Relaxed structures from a DFT study of Si on O's site in HfO2 (Pca21)

They can include metastable forms and reference structures, such as a clean host or a free molecule. Learned potentials proposed many of the starting structures, and made any amorphous part.

A periodic cell (Hf32O63Si, charge -2), relaxed in r2SCAN:
96
Lattice="10.4923 0 0 5.2462 -10.0601 0 5.2462 0 -10.1175" pbc="T T T"
Hf 15.941 -8.888 -10.112
Hf 13.259 -6.244 -10.094
Hf 18.491 -6.174 -10.112
Hf 15.871 -3.846 -10.111
O 19.698 -10.008 -9.024
O 14.58 -9.906 -8.886
O 17.067 -5.157 -8.888
O 14.496 -4.86 -8.852
O 9.193 -4.688 -8.909
O 6.725 -0.269 -8.929
O 11.924 -0.182 -8.871
O 11.873 -5.199 -8.847
O 16.44 -7.902 -8.302
O 13.81 -7.231 -8.29
O 11.206 -2.867 -8.313
O 5.937 -2.819 -8.302
O 13.832 -2.203 -8.333
O 8.589 -2.138 -8.262
O 8.336 -6.916 -8.249
Si 10.702 -8.217 -7.837
Hf 13.056 -8.978 -7.557
Hf 18.329 -8.811 -7.613
Hf 15.578 -6.21 -7.598
Hf 7.637 -3.802 -7.604
Hf 12.977 -3.841 -7.592
Hf 10.384 -1.163 -7.598
Hf 5.113 -1.052 -7.611
Hf 10.249 -5.878 -7.528
O 11.76 -0.18 -6.357
O 9.055 -9.97 -6.31
O 14.44 -9.9 -6.317
O 6.449 -5.223 -6.341
O 11.73 -5.188 -6.284
O 14.333 -4.854 -6.332
O 9.039 -4.741 -6.273
O 6.615 -0.389 -6.294
O 7.246 -7.899 -5.762
O 15.09 -7.191 -5.769
O 12.42 -2.864 -5.782
O 4.555 -2.193 -5.777
O 7.193 -2.918 -5.721
O 9.836 -2.165 -5.75
O 12.586 -8.011 -5.57
O 9.844 -6.995 -5.436
Hf 10.711 -8.834 -5.175
Hf 15.955 -8.903 -5.093
Hf 5.423 -3.85 -5.064
Hf 8.072 -1.194 -5.061
Hf 13.295 -1.195 -5.067
Hf 8.039 -6.184 -5.019
Hf 13.308 -6.216 -5.042
Hf 10.675 -3.848 -5.015
O 14.535 -9.866 -3.832
O 9.284 -9.837 -3.831
O 6.643 -5.22 -3.779
O 11.917 -5.22 -3.781
O 14.53 -4.843 -3.804
O 6.646 -0.195 -3.809
O 11.903 -0.194 -3.839
O 9.27 -4.793 -3.747
O 5.944 -7.911 -3.25
O 11.184 -7.9 -3.195
O 13.825 -7.177 -3.216
O 5.946 -2.862 -3.233
O 11.218 -2.854 -3.246
O 3.334 -2.164 -3.23
O 8.566 -2.177 -3.232
O 8.51 -7.152 -3.141
Hf 7.716 -8.909 -2.559
Hf 12.923 -8.879 -2.582
Hf 10.311 -1.171 -2.565
Hf 5.086 -1.137 -2.576
Hf 5.071 -6.215 -2.529
Hf 10.297 -6.22 -2.534
Hf 7.693 -3.869 -2.518
Hf 12.949 -3.86 -2.516
O 14.306 -9.898 -1.357
O 9.1 -9.863 -1.29
O 6.445 -5.251 -1.257
O 11.674 -5.207 -1.278
O 3.841 -4.838 -1.288
O 1.259 -0.266 -1.343
O 6.463 -0.196 -1.286
O 9.051 -4.86 -1.24
O 9.785 -2.175 -0.767
O 7.147 -7.924 -0.731
O 12.424 -7.893 -0.711
O 4.506 -7.203 -0.733
O 9.785 -7.198 -0.682
O 1.931 -2.891 -0.698
O 7.167 -2.906 -0.719
O 4.573 -2.167 -0.739
Hf 5.389 -8.93 -0.153
Hf 5.417 -3.849 -0.028
Hf 2.823 -1.189 -0.026
Hf 8.014 -1.183 -0.038

A periodic cell (Hf32O63Si), relaxed in r2SCAN:
96
Lattice="10.4923 0 0 5.2462 -10.0601 0 5.2462 0 -10.1175" pbc="T T T"
Hf 13.271 -6.223 -10.103
O 14.601 -9.933 -8.867
O 17.075 -5.199 -8.88
O 9.206 -4.731 -8.89
O 6.708 -0.31 -8.944
O 12.012 -0.129 -8.872
O 11.861 -5.214 -8.837
O 14.478 -4.835 -8.846
O 19.942 -9.5 -8.738
O 11.237 -2.837 -8.352
O 16.386 -7.896 -8.282
O 13.735 -7.252 -8.306
O 5.93 -2.858 -8.283
O 8.59 -2.162 -8.267
O 13.857 -2.071 -8.331
O 8.384 -7.006 -8.245
Si 10.604 -8.341 -7.936
Hf 13.032 -9.047 -7.589
Hf 15.53 -6.195 -7.581
Hf 7.638 -3.826 -7.594
Hf 12.967 -3.813 -7.596
Hf 10.364 -1.196 -7.564
Hf 18.148 -8.801 -7.543
Hf 10.223 -5.936 -7.522
Hf 5.154 -1.123 -7.549
O 9.057 -9.914 -6.315
O 14.388 -9.905 -6.293
O 6.426 -5.232 -6.341
O 11.711 -5.165 -6.315
O 9.039 -4.761 -6.29
O 14.303 -4.849 -6.331
O 6.614 -0.408 -6.262
O 11.708 -0.154 -6.348
O 12.486 -7.935 -5.779
O 15.05 -7.195 -5.768
O 12.41 -2.83 -5.813
O 4.556 -2.19 -5.791
O 9.825 -2.174 -5.752
O 7.176 -7.887 -5.717
O 7.192 -2.933 -5.717
O 9.812 -7.022 -5.52
Hf 10.702 -8.848 -5.173
Hf 13.28 -6.221 -5.062
Hf 5.418 -3.861 -5.055
Hf 13.299 -1.178 -5.064
Hf 15.903 -8.897 -5.041
Hf 8.033 -6.182 -5.017
Hf 10.676 -3.852 -5.017
Hf 8.066 -1.221 -5.024
O 14.532 -9.885 -3.773
O 9.3 -9.847 -3.831
O 6.633 -5.234 -3.78
O 11.914 -5.213 -3.797
O 9.268 -4.804 -3.762
O 14.521 -4.844 -3.804
O 6.662 -0.175 -3.798
O 11.907 -0.196 -3.848
O 13.828 -7.213 -3.268
O 3.34 -2.166 -3.252
O 5.938 -7.934 -3.198
O 11.214 -7.884 -3.249
O 8.538 -7.159 -3.176
O 5.962 -2.861 -3.246
O 11.223 -2.86 -3.245
O 8.583 -2.189 -3.2
Hf 7.757 -8.918 -2.596
Hf 5.098 -1.149 -2.571
Hf 12.928 -8.887 -2.538
Hf 5.063 -6.208 -2.546
Hf 10.315 -6.222 -2.537
Hf 7.697 -3.889 -2.531
Hf 12.963 -3.865 -2.526
Hf 10.327 -1.199 -2.542
O 1.297 -0.259 -1.366
O 9.114 -9.861 -1.283
O 6.453 -5.232 -1.26
O 11.697 -5.22 -1.284
O 3.843 -4.852 -1.281
O 6.465 -0.205 -1.272
O 14.327 -9.901 -1.242
O 9.073 -4.84 -1.244
O 7.195 -7.9 -0.772
O 4.507 -7.208 -0.764
O 4.573 -2.19 -0.757
O 12.407 -7.886 -0.718
O 9.797 -7.19 -0.688
O 1.934 -2.898 -0.7
O 7.175 -2.872 -0.724
O 9.811 -2.154 -0.704
Hf 5.493 -8.889 -0.268
Hf 10.685 -8.89 -0.005
Hf 13.248 -6.186 0
Hf 5.408 -3.869 -0.027
Hf 10.653 -3.872 -0.002
Hf 2.845 -1.213 -0.033
Hf 8.016 -1.226 -0.031

A periodic cell (Hf32O63Si, charge +2), relaxed in r2SCAN:
96
Lattice="10.4923 0 0 5.2462 -10.0601 0 5.2462 0 -10.1175" pbc="T T T"
Hf 13.291 -6.204 -10.116
O 9.231 -4.849 -8.862
O 14.52 -4.835 -8.85
O 11.918 -0.208 -8.856
O 6.627 -0.03 -8.888
O 14.553 -9.881 -8.845
O 19.868 -9.732 -8.817
O 17.156 -5.255 -8.85
O 11.889 -5.229 -8.813
O 16.463 -7.859 -8.301
O 13.745 -7.224 -8.298
O 5.944 -2.857 -8.316
O 11.183 -2.896 -8.292
O 8.548 -2.146 -8.288
O 13.831 -2.111 -8.325
Si 10.279 -8.424 -8.115
O 8.822 -7.362 -8.113
Hf 15.541 -6.183 -7.571
Hf 7.655 -3.834 -7.597
Hf 12.983 -3.813 -7.58
Hf 10.312 -1.208 -7.58
Hf 13.015 -8.947 -7.513
Hf 18.009 -8.94 -7.488
Hf 10.328 -5.899 -7.463
Hf 5.107 -1.211 -7.532
O 9.025 -9.903 -6.318
O 14.341 -9.882 -6.309
O 6.467 -5.233 -6.336
O 11.749 -5.143 -6.272
O 14.335 -4.836 -6.324
O 9.104 -4.749 -6.329
O 6.547 -0.321 -6.287
O 11.646 -0.171 -6.319
O 12.458 -7.896 -5.77
O 15.04 -7.197 -5.779
O 7.175 -2.904 -5.765
O 12.417 -2.82 -5.793
O 4.553 -2.189 -5.788
O 7.151 -7.89 -5.713
O 9.835 -7.049 -5.664
O 9.8 -2.153 -5.749
Hf 10.685 -8.859 -5.163
Hf 15.875 -8.879 -4.999
Hf 8.053 -6.192 -5.032
Hf 13.299 -6.193 -5.031
Hf 5.434 -3.867 -5.047
Hf 10.688 -3.802 -4.988
Hf 8.035 -1.205 -5.031
Hf 13.294 -1.182 -5.027
O 9.312 -9.855 -3.824
O 14.514 -9.887 -3.792
O 6.654 -5.236 -3.787
O 11.924 -5.196 -3.773
O 9.28 -4.822 -3.788
O 14.532 -4.83 -3.795
O 6.654 -0.176 -3.8
O 11.909 -0.181 -3.834
O 11.212 -7.873 -3.271
O 13.842 -7.203 -3.268
O 5.93 -7.946 -3.15
O 8.572 -7.182 -3.243
O 5.968 -2.858 -3.248
O 11.232 -2.851 -3.227
O 3.35 -2.156 -3.243
O 8.588 -2.196 -3.228
Hf 7.78 -8.916 -2.597
Hf 12.92 -8.875 -2.554
Hf 10.316 -1.197 -2.552
Hf 5.081 -6.184 -2.545
Hf 10.329 -6.211 -2.542
Hf 7.703 -3.879 -2.529
Hf 12.973 -3.837 -2.514
Hf 5.104 -1.154 -2.548
O 1.32 -0.299 -1.354
O 9.119 -9.851 -1.272
O 14.328 -9.902 -1.298
O 11.732 -5.236 -1.265
O 3.849 -4.826 -1.272
O 9.091 -4.834 -1.258
O 6.474 -0.186 -1.269
O 6.46 -5.212 -1.248
O 7.195 -7.877 -0.79
O 4.49 -7.171 -0.784
O 12.422 -7.889 -0.702
O 9.797 -7.19 -0.704
O 1.94 -2.889 -0.674
O 7.16 -2.854 -0.71
O 4.542 -2.16 -0.713
O 9.799 -2.165 -0.712
Hf 5.476 -8.867 -0.394
Hf 13.262 -6.162 -0.065
Hf 10.667 -8.891 -0.012
Hf 10.667 -3.864 -0.016
Hf 5.413 -3.847 -0.008
Hf 2.813 -1.161 -0.009
Hf 8.032 -1.203 -0.033

A periodic cell (Hf32O63Si, charge +4), relaxed in r2SCAN:
96
Lattice="10.4923 0 0 5.2462 -10.0601 0 5.2462 0 -10.1175" pbc="T T T"
O 14.558 -9.909 -8.857
O 19.778 -9.826 -8.862
O 14.517 -4.914 -8.86
O 9.151 -4.744 -8.887
O 11.896 -0.233 -8.862
O 6.607 -0.079 -8.891
O 11.972 -5.391 -8.772
O 17.119 -5.225 -8.844
O 8.474 -7.27 -8.393
O 16.357 -7.914 -8.306
O 11.19 -2.97 -8.297
O 5.921 -2.825 -8.339
O 8.524 -2.088 -8.263
O 13.818 -2.149 -8.338
O 13.616 -7.22 -8.205
Hf 13.099 -9.217 -7.57
Hf 18.119 -8.955 -7.57
Hf 9.804 -6.136 -7.557
Hf 7.607 -3.776 -7.591
Hf 13.015 -3.795 -7.587
Hf 10.368 -1.263 -7.571
Hf 5.042 -1.149 -7.593
Si 12.153 -6.733 -7.497
Hf 15.626 -6.187 -7.534
O 11.766 -5.404 -6.412
O 6.476 -0.154 -6.35
O 14.376 -9.968 -6.28
O 9.06 -9.891 -6.336
O 6.429 -5.199 -6.3
O 14.314 -4.873 -6.312
O 8.993 -4.814 -6.275
O 11.704 -0.228 -6.321
O 12.472 -7.762 -6.053
O 7.138 -7.891 -5.792
O 9.691 -7.228 -5.788
O 15.049 -7.229 -5.75
O 12.407 -2.92 -5.807
O 7.122 -2.836 -5.779
O 4.514 -2.184 -5.82
O 9.792 -2.232 -5.767
Hf 10.608 -8.905 -5.069
Hf 13.275 -1.203 -5.054
Hf 15.936 -8.902 -5.017
Hf 7.971 -6.23 -4.951
Hf 10.673 -3.875 -5.029
Hf 5.405 -3.831 -5.031
Hf 8.053 -1.236 -4.995
Hf 13.4 -6.196 -4.907
O 9.287 -9.866 -3.813
O 14.527 -9.885 -3.789
O 11.939 -5.198 -3.813
O 9.307 -4.875 -3.795
O 14.564 -4.858 -3.768
O 6.643 -0.181 -3.832
O 11.924 -0.193 -3.795
O 6.655 -5.207 -3.744
O 11.261 -7.84 -3.399
O 11.207 -2.862 -3.288
O 3.345 -2.181 -3.268
O 5.979 -7.894 -3.224
O 8.582 -7.21 -3.194
O 13.87 -7.226 -3.202
O 5.967 -2.842 -3.246
O 8.585 -2.186 -3.237
Hf 12.929 -8.916 -2.551
Hf 10.353 -6.214 -2.552
Hf 7.707 -8.909 -2.51
Hf 5.109 -6.217 -2.471
Hf 7.697 -3.845 -2.51
Hf 12.956 -3.84 -2.52
Hf 5.079 -1.171 -2.542
Hf 10.338 -1.194 -2.55
O 9.086 -9.891 -1.264
O 14.34 -9.862 -1.289
O 11.696 -5.217 -1.28
O 3.838 -4.855 -1.279
O 9.106 -4.825 -1.295
O 1.218 -0.22 -1.292
O 6.475 -0.205 -1.291
O 6.481 -5.222 -1.216
O 12.365 -7.884 -0.787
O 7.122 -7.903 -0.665
O 9.768 -7.226 -0.723
O 1.905 -2.868 -0.725
O 7.146 -2.873 -0.693
O 4.52 -2.194 -0.718
O 9.778 -2.17 -0.736
O 4.536 -7.185 -0.648
Hf 5.349 -8.96 -0.131
Hf 8.074 -6.189 -0.134
Hf 13.209 -6.182 -0.079
Hf 10.676 -8.908 -0.016
Hf 10.64 -3.865 -0.009
Hf 5.388 -3.844 -0.013
Hf 2.786 -1.193 -0.028
Hf 8.041 -1.179 -0.033

A periodic cell (Hf32O63Si, charge -1, atomic moments summing to 0.6 μB), relaxed in r2SCAN:
96
Lattice="10.4923 0 0 5.2462 -10.0601 0 5.2462 0 -10.1175" pbc="T T T"
Hf 13.263 -6.239 -10.093
Hf 18.507 -6.195 -10.111
Hf 15.888 -3.864 -10.112
O 14.576 -9.918 -8.88
O 19.728 -9.859 -8.944
O 17.083 -5.199 -8.87
O 9.19 -4.708 -8.901
O 6.707 -0.297 -8.937
O 11.917 -0.186 -8.868
O 11.879 -5.193 -8.838
O 14.496 -4.854 -8.843
O 16.414 -7.909 -8.294
O 13.786 -7.248 -8.299
O 8.413 -7.033 -8.256
O 11.204 -2.873 -8.307
O 5.924 -2.842 -8.291
O 13.834 -2.154 -8.322
O 8.582 -2.146 -8.259
Si 10.767 -8.156 -7.91
Hf 13.06 -9.032 -7.579
Hf 18.205 -8.848 -7.599
Hf 15.555 -6.206 -7.585
Hf 7.624 -3.808 -7.596
Hf 12.981 -3.825 -7.583
Hf 10.366 -1.188 -7.585
Hf 5.119 -1.07 -7.604
Hf 10.25 -5.844 -7.516
O 11.735 -0.171 -6.355
O 9.059 -9.919 -6.331
O 14.418 -9.904 -6.308
O 6.433 -5.222 -6.334
O 11.722 -5.162 -6.282
O 14.319 -4.852 -6.325
O 9.023 -4.739 -6.267
O 6.608 -0.386 -6.298
O 7.205 -7.894 -5.758
O 15.071 -7.193 -5.767
O 12.417 -2.84 -5.783
O 4.555 -2.179 -5.787
O 12.548 -7.981 -5.66
O 7.183 -2.914 -5.721
O 9.83 -2.164 -5.743
O 9.817 -7.011 -5.489
Hf 10.705 -8.832 -5.187
Hf 15.933 -8.897 -5.068
Hf 5.419 -3.847 -5.056
Hf 13.307 -1.177 -5.07
Hf 8.031 -6.188 -5.018
Hf 13.296 -6.219 -5.046
Hf 10.675 -3.837 -4.995
Hf 8.062 -1.203 -5.046
O 14.53 -9.872 -3.814
O 9.292 -9.838 -3.837
O 6.643 -5.219 -3.775
O 11.919 -5.216 -3.78
O 14.529 -4.84 -3.798
O 6.651 -0.186 -3.809
O 11.905 -0.195 -3.843
O 9.273 -4.802 -3.745
O 5.948 -7.917 -3.237
O 11.197 -7.889 -3.229
O 8.524 -7.157 -3.158
O 13.829 -7.192 -3.24
O 5.954 -2.858 -3.233
O 11.222 -2.859 -3.23
O 3.337 -2.162 -3.241
O 8.577 -2.184 -3.225
Hf 7.731 -8.912 -2.575
Hf 12.925 -8.883 -2.567
Hf 10.316 -1.181 -2.557
Hf 5.093 -1.14 -2.573
Hf 5.072 -6.21 -2.536
Hf 10.307 -6.218 -2.532
Hf 7.697 -3.871 -2.512
Hf 12.962 -3.865 -2.515
O 1.277 -0.267 -1.353
O 9.106 -9.862 -1.29
O 14.319 -9.904 -1.329
O 6.452 -5.24 -1.253
O 11.691 -5.222 -1.272
O 3.847 -4.851 -1.28
O 6.466 -0.196 -1.28
O 9.064 -4.85 -1.233
O 4.505 -7.214 -0.763
O 7.159 -7.917 -0.748
O 12.41 -7.897 -0.714
O 9.785 -7.199 -0.69
O 1.937 -2.902 -0.69
O 7.175 -2.876 -0.707
O 4.57 -2.175 -0.745
O 9.804 -2.165 -0.731
Hf 5.425 -8.924 -0.199
Hf 10.678 -8.894 -0.009
Hf 5.424 -3.848 -0.028
Hf 2.826 -1.202 -0.033
Hf 8.043 -1.172 -0.015

A periodic cell (Hf32O63Si, charge +1, atomic moments summing to 0.7 μB), relaxed in r2SCAN:
96
Lattice="10.4923 0 0 5.2462 -10.0601 0 5.2462 0 -10.1175" pbc="T T T"
Hf 13.285 -6.216 -10.107
O 14.546 -9.888 -8.861
O 9.228 -4.808 -8.879
O 6.661 -0.186 -8.917
O 11.91 -0.207 -8.865
O 19.837 -9.688 -8.824
O 17.158 -5.26 -8.844
O 11.914 -5.191 -8.818
O 14.529 -4.843 -8.844
O 16.449 -7.873 -8.304
O 13.738 -7.235 -8.297
O 5.936 -2.861 -8.297
O 11.196 -2.879 -8.295
O 8.566 -2.162 -8.288
O 13.839 -2.098 -8.331
O 8.751 -7.31 -8.172
Si 10.33 -8.276 -8.061
Hf 15.541 -6.194 -7.57
Hf 7.648 -3.833 -7.588
Hf 12.998 -3.795 -7.575
Hf 10.308 -1.196 -7.585
Hf 5.117 -1.144 -7.563
Hf 12.958 -8.97 -7.55
Hf 18.043 -8.932 -7.521
Hf 10.35 -5.844 -7.481
O 9.018 -9.92 -6.314
O 14.327 -9.879 -6.328
O 6.447 -5.231 -6.332
O 11.759 -5.131 -6.256
O 14.329 -4.84 -6.323
O 9.065 -4.747 -6.292
O 6.552 -0.346 -6.278
O 11.651 -0.167 -6.333
O 12.459 -7.912 -5.771
O 15.039 -7.194 -5.772
O 12.411 -2.813 -5.793
O 4.551 -2.189 -5.797
O 7.154 -7.887 -5.74
O 7.179 -2.905 -5.747
O 9.806 -2.149 -5.746
O 9.818 -7.048 -5.63
Hf 10.676 -8.851 -5.177
Hf 5.428 -3.856 -5.051
Hf 15.882 -8.883 -5.026
Hf 8.049 -6.192 -5.035
Hf 13.294 -6.201 -5.038
Hf 10.68 -3.806 -4.983
Hf 8.039 -1.2 -5.035
Hf 13.299 -1.187 -5.032
O 9.307 -9.852 -3.826
O 14.518 -9.883 -3.8
O 6.655 -5.232 -3.78
O 11.923 -5.205 -3.766
O 9.283 -4.817 -3.768
O 14.534 -4.837 -3.795
O 6.656 -0.175 -3.798
O 11.905 -0.186 -3.842
O 11.213 -7.876 -3.264
O 13.841 -7.205 -3.267
O 5.943 -7.932 -3.194
O 8.566 -7.176 -3.22
O 5.969 -2.857 -3.244
O 11.234 -2.853 -3.225
O 3.351 -2.164 -3.241
O 8.591 -2.195 -3.226
Hf 7.766 -8.913 -2.596
Hf 12.923 -8.874 -2.552
Hf 5.104 -1.15 -2.556
Hf 10.319 -1.192 -2.557
Hf 5.086 -6.196 -2.542
Hf 10.33 -6.212 -2.535
Hf 7.705 -3.881 -2.524
Hf 12.974 -3.855 -2.512
O 1.316 -0.294 -1.363
O 9.119 -9.856 -1.282
O 14.332 -9.908 -1.3
O 11.729 -5.24 -1.255
O 3.849 -4.847 -1.274
O 6.474 -0.188 -1.273
O 6.46 -5.221 -1.246
O 9.088 -4.838 -1.246
O 7.189 -7.895 -0.778
O 4.506 -7.2 -0.783
O 12.421 -7.894 -0.702
O 9.794 -7.193 -0.698
O 1.946 -2.901 -0.679
O 7.174 -2.852 -0.711
O 4.561 -2.171 -0.729
O 9.811 -2.163 -0.71
Hf 5.472 -8.901 -0.327
Hf 10.664 -8.894 -0.014
Hf 13.285 -6.185 -0.036
Hf 10.672 -3.865 0
Hf 5.423 -3.844 -0.012
Hf 2.821 -1.179 -0.022
Hf 8.039 -1.193 -0.03

A periodic cell (Hf32O63Si, charge +3, atomic moments summing to 0.6 μB), relaxed in r2SCAN:
96
Lattice="10.4923 0 0 5.2462 -10.0601 0 5.2462 0 -10.1175" pbc="T T T"
O 14.542 -9.893 -8.854
O 17.155 -5.279 -8.856
O 9.236 -4.88 -8.869
O 14.508 -4.82 -8.855
O 11.883 -0.216 -8.858
O 6.667 -0.069 -8.885
O 19.925 -9.724 -8.841
O 11.884 -5.234 -8.829
O 16.364 -7.853 -8.323
O 13.706 -7.206 -8.286
O 5.962 -2.901 -8.337
O 11.187 -2.899 -8.301
O 8.554 -2.179 -8.308
O 13.837 -2.081 -8.288
O 8.735 -7.39 -8.062
Si 10.016 -8.531 -7.742
Hf 15.513 -6.155 -7.562
Hf 7.68 -3.878 -7.598
Hf 12.972 -3.807 -7.583
Hf 5.168 -1.283 -7.568
Hf 10.287 -1.227 -7.584
Hf 12.997 -8.942 -7.511
Hf 17.843 -8.895 -7.506
Hf 10.37 -5.931 -7.508
O 9.136 -9.65 -6.472
O 14.34 -9.884 -6.308
O 6.461 -5.227 -6.34
O 11.755 -5.142 -6.291
O 9.111 -4.795 -6.339
O 14.338 -4.804 -6.318
O 6.534 -0.299 -6.282
O 11.658 -0.19 -6.301
O 15.031 -7.187 -5.771
O 7.16 -2.891 -5.792
O 12.422 -2.812 -5.779
O 9.788 -2.173 -5.761
O 4.551 -2.119 -5.795
O 7.102 -7.883 -5.717
O 12.47 -7.892 -5.749
O 9.855 -7.11 -5.727
Hf 10.757 -8.859 -5.039
Hf 15.852 -8.873 -4.97
Hf 8.054 -6.203 -5.046
Hf 13.31 -6.186 -5.022
Hf 5.432 -3.858 -5.046
Hf 10.687 -3.815 -4.996
Hf 8.042 -1.214 -5.031
Hf 13.295 -1.164 -5.043
O 9.303 -9.872 -3.864
O 14.516 -9.9 -3.769
O 6.655 -5.237 -3.802
O 11.918 -5.207 -3.782
O 9.276 -4.837 -3.804
O 14.541 -4.839 -3.791
O 6.677 -0.176 -3.779
O 11.914 -0.187 -3.823
O 8.584 -7.205 -3.272
O 5.969 -2.858 -3.258
O 3.336 -2.163 -3.284
O 5.932 -7.939 -3.153
O 11.226 -7.885 -3.223
O 13.844 -7.208 -3.241
O 11.218 -2.868 -3.223
O 8.587 -2.204 -3.229
Hf 7.751 -8.908 -2.583
Hf 5.096 -1.168 -2.554
Hf 12.952 -8.886 -2.506
Hf 5.087 -6.195 -2.524
Hf 10.321 -6.204 -2.54
Hf 7.703 -3.887 -2.536
Hf 12.974 -3.847 -2.528
Hf 10.318 -1.211 -2.534
O 9.106 -9.868 -1.295
O 14.346 -9.9 -1.26
O 11.739 -5.255 -1.274
O 6.468 -5.219 -1.256
O 3.849 -4.843 -1.275
O 9.103 -4.841 -1.272
O 1.285 -0.267 -1.332
O 6.472 -0.205 -1.269
O 7.18 -7.894 -0.744
O 12.423 -7.916 -0.663
O 4.52 -7.195 -0.714
O 9.78 -7.2 -0.722
O 1.931 -2.888 -0.702
O 7.164 -2.865 -0.706
O 4.54 -2.178 -0.741
O 9.794 -2.172 -0.691
Hf 5.473 -8.913 -0.265
Hf 13.262 -6.176 -0.072
Hf 10.633 -8.91 -0.043
Hf 8.041 -6.209 -0.002
Hf 5.413 -3.857 -0.02
Hf 10.674 -3.887 -0.038
Hf 2.814 -1.177 -0.014
Hf 8.022 -1.214 -0.018

A periodic cell (Hf32O63Si, charge +6), relaxed in r2SCAN:
96
Lattice="10.4923 0 0 5.2462 -10.0601 0 5.2462 0 -10.1175" pbc="T T T"
Hf 15.921 -8.939 -10.075
Hf 15.937 -3.756 -10.06
Hf 10.504 -3.676 -10.051
Hf 13.223 -1.232 -10.107
Hf 13.688 -6.244 -10.025
Si 10.984 -6.49 -9.829
O 9.692 -5.539 -9.038
O 14.518 -10 -8.818
O 19.647 -9.875 -8.794
O 12.106 -5.554 -8.751
O 17.403 -5.153 -8.758
O 14.731 -4.936 -8.783
O 11.824 -0.302 -8.802
O 6.607 -0.136 -8.833
O 10.816 -7.73 -8.55
O 8.712 -2.449 -8.519
O 16.796 -7.77 -8.434
O 14.113 -7.407 -8.35
O 11.198 -3.017 -8.271
O 5.983 -2.792 -8.275
O 13.834 -2.235 -8.335
Hf 12.99 -8.935 -7.577
Hf 10.286 -1.283 -7.574
Hf 18.043 -9.103 -7.453
Hf 12.997 -3.868 -7.532
Hf 5.02 -1.188 -7.511
Hf 15.688 -6.278 -7.444
Hf 7.642 -3.759 -7.408
Hf 10.522 -6.273 -7.134
O 9.075 -4.937 -6.418
O 9.02 -9.914 -6.264
O 14.259 -9.874 -6.315
O 14.317 -4.878 -6.296
O 11.609 -0.192 -6.297
O 6.435 -0.135 -6.308
O 6.426 -5.175 -6.192
O 11.742 -5.073 -6.197
O 12.136 -7.629 -6.135
O 17.514 -7.834 -5.851
O 12.359 -2.78 -5.832
O 4.494 -2.178 -5.764
O 9.646 -2.218 -5.842
O 9.568 -7.315 -5.743
O 14.92 -7.243 -5.749
O 7.079 -2.804 -5.712
Hf 10.604 -8.93 -5.02
Hf 15.851 -8.872 -4.978
Hf 7.94 -6.191 -4.981
Hf 13.248 -6.169 -5.019
Hf 5.351 -3.814 -4.967
Hf 10.631 -3.762 -4.994
Hf 13.237 -1.206 -4.984
Hf 7.986 -1.135 -5.006
O 14.481 -9.879 -3.774
O 9.227 -9.824 -3.753
O 9.225 -4.822 -3.84
O 14.457 -4.826 -3.783
O 6.597 -0.17 -3.78
O 11.873 -0.146 -3.782
O 11.861 -5.183 -3.741
O 6.603 -5.205 -3.639
O 11.235 -7.821 -3.383
O 13.813 -7.213 -3.259
O 11.185 -2.788 -3.287
O 3.322 -2.164 -3.252
O 5.943 -7.856 -3.219
O 8.537 -7.176 -3.208
O 5.927 -2.835 -3.192
O 8.557 -2.178 -3.237
Hf 5.005 -6.174 -2.593
Hf 10.308 -6.17 -2.592
Hf 7.697 -8.884 -2.546
Hf 12.896 -8.881 -2.522
Hf 7.69 -3.8 -2.491
Hf 12.896 -3.814 -2.516
Hf 10.288 -1.16 -2.52
Hf 5.042 -1.137 -2.528
O 14.27 -9.904 -1.252
O 9.059 -4.824 -1.252
O 1.208 -0.146 -1.275
O 9.019 -9.807 -1.217
O 11.624 -5.197 -1.209
O 3.714 -4.824 -1.248
O 6.419 -0.188 -1.233
O 6.179 -5.347 -0.973
O 12.412 -7.892 -0.773
O 9.858 -7.291 -0.83
O 1.854 -2.798 -0.76
O 4.471 -2.11 -0.786
O 4.522 -7.259 -0.698
O 7.055 -2.926 -0.671
O 9.74 -2.152 -0.704
O 6.967 -7.651 -0.415
Hf 13.111 -6.138 -0.117
Hf 5.277 -9.143 -0.005
Hf 2.764 -1.15 -0.013
